Relaxed structures: Ba3In2P4

In Ba3In2P4, one P atom in 16 (site 1 of 2) was replaced by Si or As. All runs used one cell of 36 atoms, in which the atoms and the lattice relaxed.

Ba3In2P4 (C2/c), relaxed in HSE06:
{"group": "C2/c", "cell": {"a": 14.037, "b": 10.882, "c": 7.119, "beta": 90.28}, "sites": [["Ba", "4e", 0, 0.0989, 0.25], ["Ba", "8f", 0.1234, 0.3704, 0.5452], ["In", "8f", 0.2036, 0.1223, 0.915], ["P", "8f", 0.1169, 0.3249, 0.0255], ["P", "8f", 0.158, 0.0848, 0.5686]]}

Ba3In2P4 (C2/c), relaxed in r2SCAN+D3(BJ):
{"group": "C2/c", "cell": {"a": 14.0, "b": 10.863, "c": 7.068, "beta": 90.17}, "sites": [["Ba", "4e", 0, 0.0989, 0.25], ["Ba", "8f", 0.1224, 0.3705, 0.5438], ["In", "8f", 0.2037, 0.1224, 0.9157], ["P", "8f", 0.1163, 0.3253, 0.0266], ["P", "8f", 0.1582, 0.0854, 0.568]]}

Si substituting for P (site 1 of 2) in Ba3In2P4 (C2/c), 1 in 16, spin-polarized, relaxed in HSE06:
36
Lattice="0.0043 10.9134 0.0135 7.0803 5.4508 -7.1095 -7.0068 5.4451 -7.1194" pbc="T T T"
Ba 0.045 11.94 -12.445
In 2.942 9.557 -11.281
P -2.159 9.977 -11.136
Ba -1.681 17.788 -10.992
P -1.591 14.447 -10.863
Ba 1.781 14.925 -10.51
P 1.712 18.264 -10.48
P 2.304 11.808 -10.192
In -2.807 12.24 -10.071
Ba 0.067 9.833 -8.883
In -4.143 6.786 -7.709
In 2.92 12.233 -7.709
P 4.885 6.381 -7.598
P -2.191 11.826 -7.602
Ba -1.76 14.955 -7.466
Ba 5.339 9.501 -7.411
P -1.622 7.366 -7.296
P 5.466 12.806 -7.283
P -5.357 8.993 -6.889
Si 1.657 14.454 -6.92
Ba 1.793 6.909 -6.773
Ba -5.27 12.339 -6.796
P 2.277 9.977 -6.612
P -4.799 15.442 -6.621
In -2.825 9.57 -6.515
In 4.215 15.039 -6.481
Ba -0.006 11.942 -5.315
In 2.896 9.588 -4.144
P -2.207 9.974 -4.039
Ba -1.706 6.847 -3.86
P -1.619 3.516 -3.745
P 1.681 7.377 -3.354
Ba 1.771 4.057 -3.133
P 2.244 11.854 -3.058
In -2.856 12.231 -2.93
Ba 0.002 9.826 -1.765

Si substituting for P (site 1 of 2) in Ba3In2P4 (C2/c), 1 in 16, spin-polarized, relaxed in PBEsol:
36
Lattice="0.0031 10.8151 0.0173 6.98 5.3982 -6.9618 -6.9681 5.3942 -7.0308" pbc="T T T"
Ba -0.004 11.831 -12.236
In 2.867 9.459 -11.082
P -2.168 9.863 -10.937
Ba -1.704 17.616 -10.81
P -1.596 14.326 -10.707
Ba 1.709 14.793 -10.289
P 1.626 18.085 -10.275
P 2.235 11.72 -10.034
In -2.823 12.131 -9.913
Ba 0.03 9.748 -8.732
In -4.133 6.728 -7.601
In 2.848 12.14 -7.555
P -2.192 11.744 -7.454
P 4.813 6.347 -7.424
Ba 5.263 9.426 -7.263
Ba -1.764 14.826 -7.337
P -1.612 7.287 -7.199
P 5.399 12.681 -7.155
P -5.357 8.92 -6.787
Si 1.573 14.334 -6.77
Ba 1.732 6.83 -6.679
Ba -5.255 12.21 -6.711
P -4.79 15.275 -6.552
P 2.223 9.859 -6.52
In -2.829 9.477 -6.417
In 4.122 14.896 -6.349
Ba -0.022 11.821 -5.223
In 2.85 9.491 -4.062
P -2.197 9.857 -3.952
Ba -1.694 6.774 -3.793
P -1.592 3.491 -3.713
P 1.626 7.296 -3.274
Ba 1.734 4.024 -3.111
P 2.202 11.766 -3.019
In -2.842 12.123 -2.889
Ba -0.009 9.74 -1.729

Si substituting for P (site 1 of 2) in Ba3In2P4 (C2/c), 1 in 16, spin-polarized, relaxed in r2SCAN:
36
Lattice="0.0021 10.9462 0.0167 7.0982 5.4637 -7.1191 -7.0191 5.4608 -7.1214" pbc="T T T"
Ba 0.051 11.981 -12.455
In 2.952 9.582 -11.285
P -2.159 10.006 -11.15
Ba -1.677 17.838 -10.999
P -1.588 14.489 -10.872
Ba 1.784 14.965 -10.494
P 1.716 18.315 -10.479
P 2.316 11.84 -10.196
In -2.81 12.273 -10.082
Ba 0.069 9.858 -8.89
In -4.149 6.804 -7.709
In 2.926 12.272 -7.708
P 4.897 6.397 -7.612
P -2.196 11.859 -7.608
Ba -1.764 14.998 -7.466
Ba 5.356 9.529 -7.423
P -1.621 7.386 -7.302
P 5.482 12.841 -7.293
P -5.369 9.018 -6.895
Si 1.661 14.493 -6.921
Ba 1.794 6.93 -6.786
Ba -5.284 12.371 -6.793
P 2.286 10.007 -6.614
P -4.81 15.487 -6.615
In -2.832 9.597 -6.522
In 4.218 15.081 -6.491
Ba -0.003 11.977 -5.317
In 2.903 9.614 -4.143
P -2.214 10.004 -4.043
Ba -1.702 6.868 -3.862
P -1.619 3.527 -3.753
P 1.684 7.397 -3.356
Ba 1.772 4.066 -3.142
P 2.251 11.885 -3.055
In -2.862 12.268 -2.934
Ba 0.001 9.85 -1.763

Si substituting for P (site 1 of 2) in Ba3In2P4 (C2/c), 1 in 16, spin-polarized, relaxed in r2SCAN+D3(BJ):
36
Lattice="0.0022 10.8937 0.0178 7.0537 5.4367 -7.0446 -6.9974 5.4338 -7.069" pbc="T T T"
Ba 0.033 11.922 -12.342
In 2.923 9.533 -11.179
P -2.168 9.949 -11.046
Ba -1.676 17.749 -10.893
P -1.591 14.422 -10.781
Ba 1.751 14.893 -10.395
P 1.684 18.222 -10.375
P 2.291 11.789 -10.109
In -2.815 12.214 -9.997
Ba 0.054 9.813 -8.81
In -4.141 6.773 -7.647
In 2.902 12.215 -7.632
P 4.862 6.373 -7.528
P -2.198 11.808 -7.535
Ba -1.759 14.927 -7.391
Ba 5.33 9.484 -7.341
P -1.617 7.346 -7.246
P 5.451 12.776 -7.225
P -5.362 8.978 -6.835
Si 1.635 14.426 -6.849
Ba 1.764 6.894 -6.736
Ba -5.279 12.307 -6.748
P 2.267 9.95 -6.56
P -4.798 15.404 -6.57
In -2.831 9.548 -6.468
In 4.185 15.007 -6.426
Ba -0.01 11.915 -5.271
In 2.885 9.567 -4.1
P -2.212 9.947 -4.001
Ba -1.69 6.833 -3.82
P -1.609 3.513 -3.731
P 1.663 7.358 -3.318
Ba 1.748 4.05 -3.128
P 2.236 11.837 -3.032
In -2.854 12.21 -2.912
Ba -0.001 9.806 -1.747

As substituting for P (site 1 of 2) in Ba3In2P4 (C2/c), 1 in 16, relaxed in HSE06:
36
Lattice="0.0071 10.9007 -0.006 7.0764 5.4588 -7.1235 -6.9928 5.4498 -7.1262" pbc="T T T"
Ba 0.074 11.98 -12.463
In 2.933 9.571 -11.292
P -2.146 9.981 -11.166
Ba -1.669 17.771 -11.002
P -1.581 14.444 -10.874
P 1.715 18.268 -10.509
Ba 1.796 14.946 -10.419
P 2.293 11.828 -10.204
In -2.803 12.236 -10.085
Ba 0.06 9.837 -8.903
In -4.132 6.788 -7.727
In 2.938 12.22 -7.743
P 4.872 6.384 -7.611
P -2.181 11.826 -7.615
Ba -1.721 14.942 -7.468
Ba 5.356 9.49 -7.441
P -1.609 7.365 -7.313
P 5.447 12.815 -7.306
P -5.348 8.996 -6.936
As 1.646 14.47 -6.937
Ba 1.787 6.896 -6.813
Ba -5.254 12.32 -6.81
P 2.277 9.985 -6.637
P -4.777 15.432 -6.641
In -2.826 9.569 -6.525
In 4.251 15.034 -6.517
Ba 0.021 11.958 -5.337
In 2.898 9.573 -4.169
P -2.201 9.97 -4.053
Ba -1.71 6.856 -3.896
P -1.629 3.532 -3.738
P 1.674 7.366 -3.386
Ba 1.76 4.042 -3.242
P 2.247 11.828 -3.076
In -2.845 12.228 -2.957
Ba 0.02 9.821 -1.792

As substituting for P (site 1 of 2) in Ba3In2P4 (C2/c), 1 in 16, relaxed in PBEsol:
36
Lattice="0.0068 10.8013 -0.0057 6.9792 5.4087 -7.0008 -6.9422 5.4 -7.0485" pbc="T T T"
Ba 0.032 11.867 -12.287
In 2.865 9.478 -11.126
P -2.152 9.865 -10.992
Ba -1.679 17.599 -10.851
P -1.575 14.324 -10.741
Ba 1.735 14.818 -10.271
P 1.638 18.09 -10.341
P 2.228 11.743 -10.078
In -2.805 12.13 -9.95
Ba 0.032 9.751 -8.777
In -4.115 6.731 -7.633
In 2.883 12.116 -7.627
P 4.805 6.35 -7.465
P -2.173 11.742 -7.49
Ba -1.723 14.815 -7.365
Ba 5.282 9.414 -7.317
P -1.591 7.285 -7.231
P 5.392 12.687 -7.202
P -5.338 8.925 -6.84
As 1.582 14.349 -6.821
Ba 1.739 6.826 -6.714
Ba -5.228 12.198 -6.733
P 2.224 9.871 -6.561
P -4.759 15.267 -6.586
In -2.815 9.477 -6.44
In 4.185 14.89 -6.41
Ba 0.004 11.843 -5.261
In 2.852 9.481 -4.102
P -2.183 9.853 -3.978
Ba -1.696 6.783 -3.843
P -1.599 3.51 -3.708
P 1.621 7.287 -3.318
Ba 1.724 4.015 -3.187
P 2.204 11.745 -3.049
In -2.824 12.121 -2.923
Ba 0.013 9.735 -1.767

As substituting for P (site 1 of 2) in Ba3In2P4 (C2/c), 1 in 16, relaxed in r2SCAN:
36
Lattice="0.0065 10.9333 -0.005 7.0951 5.4741 -7.1375 -7.0033 5.4658 -7.1317" pbc="T T T"
Ba 0.081 12.019 -12.48
In 2.945 9.599 -11.305
P -2.146 10.01 -11.185
Ba -1.663 17.823 -11.018
P -1.577 14.486 -10.89
P 1.722 18.322 -10.521
Ba 1.802 14.989 -10.429
P 2.305 11.861 -10.215
In -2.802 12.272 -10.101
Ba 0.065 9.862 -8.915
In 2.947 12.256 -7.75
In -4.136 6.807 -7.73
P 4.885 6.402 -7.629
P -2.183 11.859 -7.628
Ba 5.374 9.518 -7.456
Ba -1.717 14.986 -7.475
P -1.607 7.386 -7.324
P 5.463 12.853 -7.322
P -5.357 9.022 -6.941
As 1.652 14.513 -6.946
Ba 1.79 6.915 -6.823
Ba -5.265 12.356 -6.814
P 2.286 10.015 -6.643
P -4.783 15.478 -6.641
In -2.828 9.598 -6.536
In 4.262 15.078 -6.533
Ba 0.025 11.998 -5.344
In 2.905 9.602 -4.171
P -2.205 10 -4.06
Ba -1.708 6.876 -3.899
P -1.629 3.543 -3.746
P 1.677 7.387 -3.388
Ba 1.762 4.054 -3.245
P 2.254 11.862 -3.076
In -2.849 12.264 -2.964
Ba 0.021 9.847 -1.793

As substituting for P (site 1 of 2) in Ba3In2P4 (C2/c), 1 in 16, relaxed in r2SCAN+D3(BJ):
36
Lattice="0.0061 10.8799 -0.0044 7.0495 5.4467 -7.0659 -6.9801 5.4389 -7.0816" pbc="T T T"
Ba 0.061 11.958 -12.373
In 2.915 9.55 -11.204
P -2.155 9.953 -11.084
Ba -1.661 17.733 -10.917
P -1.579 14.419 -10.804
P 1.689 18.228 -10.423
Ba 1.766 14.917 -10.346
P 2.279 11.81 -10.133
In -2.807 12.212 -10.02
Ba 0.051 9.816 -8.838
In -4.126 6.775 -7.67
In 2.923 12.198 -7.679
P -2.185 11.809 -7.557
P 4.848 6.378 -7.548
Ba 5.346 9.473 -7.375
Ba -1.711 14.915 -7.403
P -1.602 7.346 -7.269
P 5.433 12.786 -7.257
P -5.349 8.981 -6.885
As 1.626 14.445 -6.88
Ba 1.761 6.879 -6.771
Ba -5.26 12.293 -6.773
P 2.266 9.958 -6.591
P -4.77 15.395 -6.6
In -2.826 9.549 -6.485
In 4.229 15.002 -6.471
Ba 0.017 11.935 -5.298
In 2.886 9.553 -4.13
P -2.202 9.943 -4.02
Ba -1.694 6.841 -3.858
P -1.619 3.529 -3.723
P 1.656 7.347 -3.351
Ba 1.738 4.036 -3.222
P 2.24 11.812 -3.055
In -2.842 12.205 -2.943
Ba 0.017 9.802 -1.778
